Relaxed structures: Ga5AlP2As4

One point defect at a time was put into Ga5AlP2As4: Al-on-P antisite (next to 1 Al and 3 Ga); As vacancy (site 2 of 4); P-on-As antisite (site 3 of 4). The perfect cell has 24 atoms. Its lattice was held, and the atoms relaxed.

A neutral Al-on-P antisite (next to 1 Al and 3 Ga) in Ga5AlP2As4 (Pm), 24-atom cell, relaxed in PBEsol (VASP):
24
Lattice="-6.8449 3.9531 -0.0006 6.8449 3.9531 0.0006 -0.0009 -3.9531 -9.6758" pbc="T T T"
Ga -3.362 -1.961 -9.646
Ga -0.045 0 -9.618
Ga -3.362 1.961 -9.646
P -1.112 -2.012 -8.906
As 2.299 0 -8.874
P -1.112 2.012 -8.906
As -4.555 0 -8.839
Ga 5.677 1.904 -6.575
Ga -1.168 2.049 -6.576
Al 2.343 0 -6.438
Al 2.206 3.953 -6.436
P -2.258 3.953 -5.678
Al -2.179 0 -5.608
As -5.733 2.003 -5.618
As 1.111 1.95 -5.618
Ga -2.274 3.953 -3.305
Ga 1.124 1.969 -3.18
Ga 4.495 3.953 -3.216
Ga 1.124 5.938 -3.18
As -0.046 0 -2.41
As 3.421 1.946 -2.393
As -3.424 2.007 -2.394
As -0.023 3.953 -2.386
Ga -0.004 0 -0.015

A neutral As vacancy (site 2 of 4) in Ga5AlP2As4 (Pm), 24-atom cell, relaxed in PBEsol (VASP):
23
Lattice="-6.8449 3.9531 -0.0006 6.8449 3.9531 0.0006 -0.0009 -3.9531 -9.6758" pbc="T T T"
Ga -3.305 -1.965 -9.637
Ga 6.776 0 -9.605
Ga -3.305 1.965 -9.637
P -1.063 -1.909 -8.916
As -4.549 0 -8.864
As 2.324 0 -8.877
P -1.063 1.909 -8.916
Ga -1.148 -1.935 -6.521
Ga -1.148 1.935 -6.521
Al -4.531 0 -6.412
Al 2.254 0 -6.367
P -2.268 3.953 -5.78
P -2.265 0 -5.689
As -5.744 1.939 -5.526
As 1.101 2.014 -5.525
Ga -2.536 3.953 -3.439
Ga -2.214 0 -3.32
Ga 1.014 2.171 -3.008
Ga 1.014 5.736 -3.008
As 0.021 0 -2.365
As -3.412 1.936 -2.426
As 3.433 2.017 -2.425
Ga 0.094 3.953 -0.298

A neutral P-on-As antisite (site 3 of 4) in Ga5AlP2As4 (Pm), 24-atom cell, relaxed in PBEsol (VASP):
24
Lattice="-6.8449 3.9531 -0.0006 6.8449 3.9531 0.0006 -0.0009 -3.9531 -9.6758" pbc="T T T"
Ga -3.376 -1.977 -9.657
Ga -0.053 0.006 -9.62
Ga 6.792 -0.006 -9.62
As -4.56 0.01 -8.855
As 2.285 -0.01 -8.855
P -1.141 -1.977 -8.843
P -1.151 1.977 -8.842
Ga -1.144 -1.977 -6.461
Ga -1.185 1.977 -6.47
Al -4.542 0.044 -6.401
Al 2.303 -0.044 -6.4
P -2.267 0 -5.681
P -2.267 3.953 -5.681
P -5.724 1.977 -5.641
As 1.13 1.977 -5.643
Ga -2.272 0.006 -3.314
Ga -5.711 1.977 -3.263
Ga -2.272 3.947 -3.314
Ga 1.13 1.977 -3.2
As 3.447 1.977 -2.456
As -0.018 -0.009 -2.397
As -3.411 1.977 -2.447
As -0.018 3.962 -2.397
Ga -3.366 5.93 -0.009
